Relaxed structures: BaLaRu2O6

In BaLaRu2O6, every Ba atom was replaced by Na or Ca. Each began in the structure of BaLaRu2O6, and the atoms and the lattice relaxed within its symmetry.

NaLaRu2O6 (Fm-3m), spin-polarized, unstable to distortion according to a learned potential, relaxed in PBE (VASP):
{"group": "Fm-3m", "cell": {"a": 7.846}, "sites": [["La", "4a", 0, 0, 0], ["Na", "4b", 0, 0, 0.5], ["O", "24d", 0, 0.25, 0.25], ["Ru", "8c", 0.25, 0.25, 0.25]]}

CaLaRu2O6 (Fm-3m), held on the lattice of BaLaRu2O6, spin-polarized, relaxed in PBE (VASP):
{"group": "Fm-3m", "cell": {"a": 8.022}, "sites": [["Ca", "4b", 0, 0, 0.5], ["La", "4a", 0, 0, 0], ["O", "24d", 0, 0.25, 0.25], ["Ru", "8c", 0.25, 0.25, 0.25]]}
